Relaxed structures: Mn6FeCo

In Mn6FeCo, one Fe atom in 4 was replaced by Cr, Ni or Ru. All runs used one cell of 32 atoms, in which the atoms and the lattice relaxed.

Mn6FeCo (P4/mmm), spin-polarized, relaxed in PBEsol (doubtful):
{"group": "P4/mmm", "cell": {"a": 4.925, "c": 3.448}, "sites": [["Co", "1c", 0.5, 0.5, 0], ["Fe", "1a", 0, 0, 0], ["Mn", "2f", 0, 0.5, 0], ["Mn", "4k", 0.2502, 0.2502, 0.5]]}

Cr substituting for Fe in Mn6FeCo (P4/mmm), 1 in 4, spin-polarized, relaxed in PBEsol (doubtful):
{"group": "I4/mmm", "cell": {"a": 6.997, "c": 13.752}, "sites": [["Co", "4c", 0, 0.5, 0], ["Co", "4d", 0, 0.5, 0.25], ["Cr", "2a", 0, 0, 0], ["Fe", "2b", 0, 0, 0.5], ["Fe", "4e", 0, 0, 0.248], ["Mn", "8f", 0.25, 0.25, 0.25], ["Mn", "8h", 0.2449, 0.2449, 0.5], ["Mn", "16n", 0, 0.2496, 0.3744], ["Mn", "16n", 0, 0.2533, 0.1249]]}

Ni substituting for Fe in Mn6FeCo (P4/mmm), 1 in 4, spin-polarized, relaxed in PBEsol (doubtful):
{"group": "I4/mmm", "cell": {"a": 6.966, "c": 13.807}, "sites": [["Co", "4c", 0, 0.5, 0], ["Co", "4d", 0, 0.5, 0.25], ["Fe", "2b", 0, 0, 0.5], ["Fe", "4e", 0, 0, 0.2509], ["Mn", "8f", 0.25, 0.25, 0.25], ["Mn", "8h", 0.2497, 0.2497, 0.5], ["Mn", "16n", 0, 0.2495, 0.3751], ["Mn", "16n", 0, 0.2513, 0.1257], ["Ni", "2a", 0, 0, 0]]}

Ru substituting for Fe in Mn6FeCo (P4/mmm), 1 in 4, spin-polarized, relaxed in PBEsol (doubtful):
{"group": "I4/mmm", "cell": {"a": 7.001, "c": 13.862}, "sites": [["Co", "4c", 0, 0.5, 0], ["Co", "4d", 0, 0.5, 0.25], ["Fe", "2b", 0, 0, 0.5], ["Fe", "4e", 0, 0, 0.2492], ["Mn", "8f", 0.25, 0.25, 0.25], ["Mn", "8h", 0.245, 0.245, 0.5], ["Mn", "16n", 0, 0.2494, 0.3744], ["Mn", "16n", 0, 0.2549, 0.1272], ["Ru", "2a", 0, 0, 0]]}

Ru substituting for Fe in Mn6FeCo (P4/mmm), 1 in 4, spin-polarized, relaxed in r2SCAN (doubtful):
{"group": "I4/mmm", "cell": {"a": 7.821, "c": 13.623}, "sites": [["Co", "4c", 0, 0.5, 0], ["Co", "4d", 0, 0.5, 0.25], ["Fe", "2b", 0, 0, 0.5], ["Fe", "4e", 0, 0, 0.251], ["Mn", "8f", 0.25, 0.25, 0.25], ["Mn", "8h", 0.2487, 0.2487, 0], ["Mn", "16n", 0, 0.2494, 0.3772], ["Mn", "16n", 0, 0.2536, 0.1262], ["Ru", "2a", 0, 0, 0]]}
